Relaxed structures: BeCd2O3

In BeCd2O3, one Cd atom in 16 was replaced by Zn or Hg. All runs used one cell of 48 atoms, in which the atoms and the lattice relaxed.

Zn substituting for Cd in BeCd2O3 (Cmc21), 1 in 16, relaxed in HSE06:
48
Lattice="-0.0025 5.7182 4.998 0.0037 -5.7208 5.0009 9.9992 -0.0054 0.0013" pbc="T T T"
O 5.01 -0.558 1.707
O 6.348 1.721 2.099
O 8.615 -1.117 2.243
O 1.363 -1.112 2.252
O 3.628 1.72 2.255
Cd 3.436 -1.797 2.533
Cd 1.54 1.072 2.516
Cd 8.416 1.061 2.479
Be 9.983 -1.995 2.586
Cd 6.555 -1.823 2.56
Be 5.013 0.838 2.552
O 9.981 -2.346 4.207
O 5.065 0.469 4.186
O 9.976 3.381 4.221
O 8.649 1.075 4.711
O 6.375 3.948 4.71
O 3.657 4.006 4.712
O 1.324 -4.612 4.752
O 8.477 -4.525 4.815
O 6.347 -1.919 4.806
O 3.61 -1.755 4.781
O 1.404 1.14 4.765
Cd 3.457 -3.953 5.001
Cd 8.403 -1.092 5.025
Cd 1.533 -1.049 5.013
Cd 3.505 1.798 5.008
Cd 6.593 1.788 5.002
Cd 1.567 4.644 5.005
Cd 8.417 4.695 5.003
Zn 6.548 -3.923 5.083
Be 9.956 -3.708 5.107
Be 5.006 -0.912 5.108
Be 9.994 1.987 5.09
Be 5.049 4.865 5.083
O 9.991 -3.361 6.717
O 5.024 -0.506 6.721
O 9.975 2.333 6.71
O 6.381 1.756 7.192
O 1.37 -1.106 7.259
O 8.628 -1.09 7.265
O 3.648 1.738 7.28
Cd 3.446 -1.809 7.477
Cd 6.563 -1.84 7.485
Cd 1.554 1.074 7.504
Be 9.993 -1.982 7.603
Be 5.059 0.886 7.61
Cd 8.419 1.081 7.569
O 5.157 0.603 9.269

Zn substituting for Cd in BeCd2O3 (Cmc21), 1 in 16, relaxed in PBEsol:
48
Lattice="-0.0013 5.7189 4.9931 0.0028 -5.7214 4.996 9.9453 -0.0036 0.0015" pbc="T T T"
O 4.981 -0.554 1.706
O 6.311 1.718 2.084
O 1.358 -1.113 2.249
O 8.57 -1.111 2.238
O 3.606 1.716 2.254
Cd 3.419 -1.809 2.529
Cd 1.526 1.063 2.513
Cd 8.367 1.06 2.483
Be 9.93 -1.992 2.59
Cd 6.522 -1.826 2.558
Be 4.986 0.837 2.555
O 9.925 -2.345 4.207
O 5.042 0.462 4.182
O 9.922 3.381 4.218
O 1.313 -4.613 4.746
O 8.605 1.078 4.71
O 3.64 4.004 4.703
O 6.346 3.956 4.703
O 8.426 -4.515 4.807
O 6.313 -1.926 4.799
O 3.592 -1.756 4.776
O 1.399 1.144 4.759
Cd 3.43 -3.947 4.998
Cd 8.352 -1.081 5.019
Cd 1.523 -1.039 5.007
Cd 3.492 1.805 5.001
Cd 6.555 1.802 4.998
Cd 1.562 4.65 5.001
Cd 8.379 4.714 4.997
Zn 6.51 -3.918 5.07
Be 9.896 -3.707 5.104
Be 4.985 -0.913 5.106
Be 9.944 1.992 5.091
Be 5.021 4.868 5.079
O 9.934 -3.355 6.712
O 5 -0.503 6.716
O 9.923 2.342 6.707
O 1.365 -1.108 7.249
O 6.345 1.759 7.188
O 8.582 -1.088 7.255
O 3.628 1.735 7.268
Cd 6.529 -1.853 7.478
Cd 3.431 -1.82 7.467
Cd 1.545 1.064 7.496
Be 9.939 -1.981 7.599
Be 5.029 0.883 7.608
Cd 8.377 1.075 7.559
O 5.129 0.603 9.263

Zn substituting for Cd in BeCd2O3 (Cmc21), 1 in 16, relaxed in r2SCAN:
48
Lattice="-0.002 5.736 4.9782 0.0035 -5.7395 4.9823 10.0032 -0.0047 0.0015" pbc="T T T"
O 5.009 -0.551 1.697
O 6.345 1.725 2.092
O 8.621 -1.114 2.243
O 1.363 -1.112 2.254
O 3.629 1.722 2.259
Cd 3.44 -1.804 2.516
Cd 6.557 -1.826 2.542
Be 5.015 0.838 2.543
Cd 1.533 1.077 2.499
Cd 8.42 1.069 2.464
Be 9.987 -1.998 2.579
O 9.982 -2.364 4.188
O 5.073 0.45 4.165
O 9.979 3.382 4.201
O 1.316 -4.633 4.744
O 8.661 1.073 4.704
O 3.663 4.015 4.694
O 6.378 3.96 4.701
O 8.473 -4.534 4.806
O 6.345 -1.943 4.797
O 3.615 -1.764 4.779
O 1.408 1.146 4.76
Cd 3.455 -3.971 4.974
Cd 1.527 -1.05 4.985
Cd 8.402 -1.097 4.998
Cd 3.518 1.802 4.979
Cd 6.597 1.794 4.971
Cd 1.569 4.654 4.976
Cd 8.427 4.718 4.973
Zn 6.547 -3.939 5.057
Be 9.955 -3.719 5.088
Be 5.014 -0.919 5.093
Be 10.001 1.995 5.073
Be 5.052 4.88 5.062
O 9.993 -3.356 6.688
O 5.029 -0.497 6.696
O 9.979 2.356 6.682
O 1.369 -1.107 7.242
O 8.633 -1.087 7.248
O 6.379 1.768 7.169
O 3.651 1.744 7.265
Cd 6.564 -1.85 7.45
Cd 3.45 -1.818 7.434
Cd 1.551 1.078 7.465
Cd 8.423 1.089 7.531
Be 9.996 -1.985 7.575
Be 5.063 0.89 7.585
O 5.168 0.598 9.235

Hg substituting for Cd in BeCd2O3 (Cmc21), 1 in 16, relaxed in HSE06:
48
Lattice="0.0004 5.7608 5.0064 -0.0033 -5.7607 5.0063 10.061 0.0032 -0.003" pbc="T T T"
O 5.034 -0.508 1.714
O 3.656 1.767 2.246
O 1.373 -1.115 2.255
O 8.679 -1.124 2.257
O 6.415 1.768 2.365
Cd 3.461 -1.799 2.509
Cd 6.593 -1.831 2.492
Cd 1.576 1.074 2.51
Cd 8.513 1.063 2.505
Be 0 -2.01 2.596
Be 5.015 0.87 2.612
O 0.007 -2.364 4.219
O 4.983 0.513 4.225
O 0.003 3.396 4.217
O 8.73 -4.666 4.742
O 6.409 -1.713 4.741
O 1.395 -4.636 4.767
O 3.645 -1.764 4.754
O 1.379 1.122 4.758
O 8.695 1.117 4.756
O 3.652 4.006 4.767
O 6.407 4 4.766
Cd 3.481 -3.947 5.008
Hg 6.601 -3.944 5.038
Cd 1.567 -1.063 5.016
Cd 8.504 -1.069 5.012
Cd 3.453 1.825 5.031
Cd 6.596 1.799 4.958
Cd 1.56 4.696 5.016
Cd 8.49 4.678 5.014
Be 0.02 -3.75 5.1
Be 5.003 -0.867 5.097
Be 0.003 2.006 5.098
Be 5.038 4.884 5.102
O 0.001 -3.395 6.72
O 5.007 -0.525 6.716
O 10.058 2.365 6.72
O 6.391 1.75 7.197
O 1.37 -1.114 7.264
O 8.677 -1.116 7.261
O 3.646 1.769 7.273
Cd 3.45 -1.813 7.526
Cd 6.59 -1.787 7.52
Cd 1.559 1.073 7.526
Cd 8.474 1.078 7.503
Be 10.056 -2.003 7.6
Be 5.025 0.875 7.576
O 5.031 0.503 9.203

Hg substituting for Cd in BeCd2O3 (Cmc21), 1 in 16, relaxed in PBEsol:
48
Lattice="0.0005 5.7668 5.002 -0.0031 -5.7657 5.0008 10.0019 0.0032 -0.0026" pbc="T T T"
O 5.003 -0.503 1.715
O 1.365 -1.116 2.25
O 3.634 1.769 2.244
O 8.628 -1.126 2.253
O 6.376 1.771 2.371
Cd 3.442 -1.81 2.503
Cd 6.552 -1.841 2.488
Cd 1.564 1.066 2.505
Cd 8.465 1.054 2.499
Be 0.001 -2.013 2.598
Be 4.984 0.869 2.616
O 0.008 -2.371 4.217
O 4.95 0.512 4.225
O 0.005 3.396 4.216
O 8.686 -4.675 4.733
O 3.623 -1.766 4.746
O 6.372 -1.706 4.732
O 1.369 1.12 4.75
O 8.644 1.119 4.748
O 1.392 -4.638 4.763
O 3.628 4.012 4.761
O 6.368 4.002 4.76
Cd 3.47 -3.941 5.004
Hg 6.564 -3.932 5.032
Cd 1.557 -1.056 5.009
Cd 8.46 -1.059 5.005
Cd 3.43 1.838 5.024
Cd 6.555 1.808 4.952
Cd 1.548 4.713 5.009
Cd 8.44 4.688 5.009
Be 0.023 -3.752 5.1
Be 4.973 -0.866 5.096
Be 0.002 2.009 5.099
Be 5.007 4.889 5.104
O 0.001 -3.393 6.715
O 4.977 -0.524 6.712
O -0.001 2.367 6.719
O 6.353 1.754 7.188
O 1.361 -1.112 7.254
O 8.627 -1.116 7.251
O 3.626 1.772 7.264
Cd 3.429 -1.823 7.519
Cd 6.551 -1.797 7.511
Cd 1.549 1.067 7.52
Cd 8.426 1.071 7.495
Be 9.997 -2.006 7.598
Be 4.996 0.874 7.572
O 4.999 0.493 9.191

Hg substituting for Cd in BeCd2O3 (Cmc21), 1 in 16, relaxed in r2SCAN:
48
Lattice="0.0001 5.7827 4.9873 -0.0041 -5.7815 4.986 10.0686 0.0037 -0.004" pbc="T T T"
O 5.039 -0.493 1.705
O 3.66 1.78 2.247
O 1.371 -1.116 2.255
O 8.684 -1.126 2.257
O 6.419 1.779 2.378
Cd 3.467 -1.803 2.487
Cd 6.592 -1.84 2.47
Cd 1.575 1.08 2.489
Cd 8.523 1.066 2.482
Be -0.001 -2.016 2.588
Be 5.016 0.876 2.605
O 0.007 -2.388 4.2
O 4.98 0.503 4.206
O 0.004 3.393 4.2
O 8.748 -4.693 4.73
O 3.646 -1.776 4.743
O 6.41 -1.711 4.73
O 1.379 1.123 4.748
O 8.702 1.118 4.743
O 1.399 -4.654 4.76
O 3.655 4.025 4.76
O 6.411 4.01 4.758
Cd 6.598 1.802 4.925
Cd 3.493 -3.962 4.977
Hg 6.605 -3.955 5.01
Cd 1.565 -1.068 4.985
Cd 8.516 -1.072 4.981
Cd 3.457 1.836 5.003
Cd 1.555 4.717 4.986
Cd 8.497 4.689 4.984
Be 0.023 -3.765 5.083
Be 4.999 -0.87 5.079
Be 0.001 2.009 5.081
Be 5.044 4.902 5.086
O 0 -3.392 6.692
O 5.006 -0.513 6.689
O 10.065 2.389 6.69
O 1.366 -1.113 7.245
O 8.681 -1.117 7.241
O 6.396 1.76 7.169
O 3.649 1.778 7.257
Cd 3.451 -1.818 7.487
Cd 6.589 -1.791 7.48
Be 5.031 0.882 7.546
Cd 1.556 1.08 7.488
Cd 8.482 1.083 7.462
Be 10.061 -2.007 7.572
O 5.038 0.488 9.16
